Relaxed structures: Ta2VC3

Biaxial strain was applied to Ta2VC3 in the (001) plane. Positive strain is tensile. Indices refer to the conventional cell of the ordered crystal (Immm). On the cubic axes of the simpler crystal in which V and Ta aren't told apart, (001) is of the type {110}. The atoms and the rest of the lattice relaxed, so that the only stress is the imposed one.

Ta2VC3 (Immm), relaxed in r2SCAN (VASP):
{"group": "Immm", "cell": {"a": 3.1, "b": 4.387, "c": 9.291}, "sites": [["C", "2d", 0, 0.5, 0], ["C", "4j", 0, 0.5, 0.3372], ["Ta", "4i", 0, 0, 0.3355], ["V", "2a", 0, 0, 0]]}

Ta2VC3 (Immm), relaxed in PW91 (Quantum ESPRESSO):
{"group": "Immm", "cell": {"a": 3.106, "b": 4.397, "c": 9.302}, "sites": [["C", "2d", 0, 0.5, 0], ["C", "4j", 0, 0.5, 0.3376], ["Ta", "4i", 0, 0, 0.3351], ["V", "2a", 0, 0, 0]]}

Ta2VC3 (Immm), -2.4% biaxial strain in the (001) plane, relaxed in r2SCAN (VASP):
{"group": "Immm", "cell": {"a": 3.025, "b": 4.282, "c": 9.443}, "sites": [["C", "2d", 0, 0.5, 0], ["C", "4j", 0, 0.5, 0.3372], ["Ta", "4i", 0, 0, 0.3371], ["V", "2a", 0, 0, 0]]}

Ta2VC3 (Immm), -2.4% biaxial strain in the (001) plane, relaxed in PBE (GPAW):
{"group": "Immm", "cell": {"a": 3.034, "b": 4.294, "c": 9.465}, "sites": [["C", "2d", 0, 0.5, 0], ["C", "4j", 0, 0.5, 0.3372], ["Ta", "4i", 0, 0, 0.3366], ["V", "2a", 0, 0, 0]]}

Ta2VC3 (Immm), -1.2% biaxial strain in the (001) plane, relaxed in r2SCAN (VASP):
{"group": "Immm", "cell": {"a": 3.062, "b": 4.335, "c": 9.362}, "sites": [["C", "2d", 0, 0.5, 0], ["C", "4j", 0, 0.5, 0.3372], ["Ta", "4i", 0, 0, 0.3362], ["V", "2a", 0, 0, 0]]}

Ta2VC3 (Immm), -1.2% biaxial strain in the (001) plane, relaxed in PBE (GPAW):
{"group": "Immm", "cell": {"a": 3.071, "b": 4.346, "c": 9.384}, "sites": [["C", "2d", 0, 0.5, 0], ["C", "4j", 0, 0.5, 0.3373], ["Ta", "4i", 0, 0, 0.3357], ["V", "2a", 0, 0, 0]]}

Ta2VC3 (Immm), +1.2% biaxial strain in the (001) plane, relaxed in r2SCAN (VASP):
{"group": "Immm", "cell": {"a": 3.137, "b": 4.44, "c": 9.225}, "sites": [["C", "2d", 0, 0.5, 0], ["C", "4j", 0, 0.5, 0.3372], ["Ta", "4i", 0, 0, 0.3348], ["V", "2a", 0, 0, 0]]}

Ta2VC3 (Immm), +1.2% biaxial strain in the (001) plane, relaxed in PBE (GPAW):
{"group": "Immm", "cell": {"a": 3.146, "b": 4.452, "c": 9.241}, "sites": [["C", "2d", 0, 0.5, 0], ["C", "4j", 0, 0.5, 0.3374], ["Ta", "4i", 0, 0, 0.3343], ["V", "2a", 0, 0, 0]]}

Ta2VC3 (Immm), +2.4% biaxial strain in the (001) plane, relaxed in r2SCAN (VASP):
{"group": "Immm", "cell": {"a": 3.174, "b": 4.493, "c": 9.163}, "sites": [["C", "2d", 0, 0.5, 0], ["C", "4j", 0, 0.5, 0.3371], ["Ta", "4i", 0, 0, 0.3341], ["V", "2a", 0, 0, 0]]}

Ta2VC3 (Immm), +2.4% biaxial strain in the (001) plane, relaxed in PBE (GPAW):
{"group": "Immm", "cell": {"a": 3.183, "b": 4.505, "c": 9.178}, "sites": [["C", "2d", 0, 0.5, 0], ["C", "4j", 0, 0.5, 0.3373], ["Ta", "4i", 0, 0, 0.3336], ["V", "2a", 0, 0, 0]]}

Ta2VC3 (Immm), +2.4% biaxial strain in the (001) plane, relaxed in PW91 (Quantum ESPRESSO):
{"group": "Immm", "cell": {"a": 3.18, "b": 4.503, "c": 9.169}, "sites": [["C", "2d", 0, 0.5, 0], ["C", "4j", 0, 0.5, 0.3376], ["Ta", "4i", 0, 0, 0.3337], ["V", "2a", 0, 0, 0]]}

Ta2VC3 (Immm), +2.4% biaxial strain in the (001) plane, other dimensions held, relaxed in r2SCAN (VASP):
{"group": "Immm", "cell": {"a": 3.174, "b": 4.493, "c": 9.29}, "sites": [["C", "2d", 0, 0.5, 0], ["C", "4j", 0, 0.5, 0.3365], ["Ta", "4i", 0, 0, 0.3349], ["V", "2a", 0, 0, 0]]}

Ta2VC3 (Immm), +2.4% biaxial strain in the (001) plane, other dimensions held, relaxed in PBE (GPAW):
{"group": "Immm", "cell": {"a": 3.183, "b": 4.505, "c": 9.31}, "sites": [["C", "2d", 0, 0.5, 0], ["C", "4j", 0, 0.5, 0.3367], ["Ta", "4i", 0, 0, 0.3344], ["V", "2a", 0, 0, 0]]}
